Magnetic moments of Y4Fe3B6 (R-3m)

The starting structure is Materials Project mp-1104580.

VASP relaxed the atoms and the lattice in PBE, with PBE PAW potentials (B, Fe_pv, Y_sv), a 520 eV cutoff, Gaussian smearing of 0.1 eV and 6×6×6 k-points along the computed cell's own vectors. The spins are collinear and spin–orbit coupling is left out, so no moment has an orbital part. An atom's moment is the part within a sphere round it, so the atoms' moments needn't add up to the cell's. In a test, such moments on V to Ni lay typically 0.2 to 0.4 μB from measured ordered moments. In a test, a search of spin orders like the one below ended with antiparallel spins for three in four known antiferromagnets, and with parallel ones for seven in eight ferromagnets.

Computing times, on virtual CPUs of a shared Intel Xeon server
Method | k-points | Work | Runs | Total CPU time
PBE (VASP) | 6×6×6 | 1 cell of 13 atoms, relaxed | 7 | 9.9 h
A total includes any relaxation, mostly from another method's geometry, and further runs for band edges, spin states, other properties or references, whose cells and meshes can differ.

The PBE formation energy is against the pure elements, each relaxed by the same method, and has no fitted corrections. In a test on known compounds, such values lay typically 0.05 eV per atom from measured enthalpies, and over 0.18 in one case of ten. It doesn't show whether the crystal is stable against other compounds.

The crystal is trigonal, R-3m (No. 166, hexagonal axes), with a = 5.330 Å, c = 21.861 Å. These and the sites are of the conventional cell, and the computed one has 13 atoms.

Element | Site | Position | Spin moment in PBE (μB)
B | 18g | 0, 0.3326, 1/2 | 0.00
Fe | 3a | 0, 0, 0 | 2.94
Fe | 6c | 0, 0, 0.1137 | 0.10
Y | 6c | 0, 0, 0.2557 | −0.15
Y | 6c | 0, 0, 0.4121 | −0.15

Net spin moment of the 13-atom cell: PBE gives 2.12 μB
Formation energy: PBE gives −0.397 eV/atom
Volume: PBE gives 13.79 Å³ per atom

In PBE the state given has parallel spins, and no gap or one of under 0.1 eV. Its spins started with sizes of 3 μB on Fe. The crystal was first relaxed from a start with parallel spins, and two other patterns of signs were then tried at that geometry. The first state is the one given. The nearest other had antiparallel spins that cancel, and lay 3 meV per atom of Fe above it. So small a difference leaves the true order open. The relaxation kept the symmetry of the atoms and their starting spins. Any distortions of under 0.02 Å were then averaged out.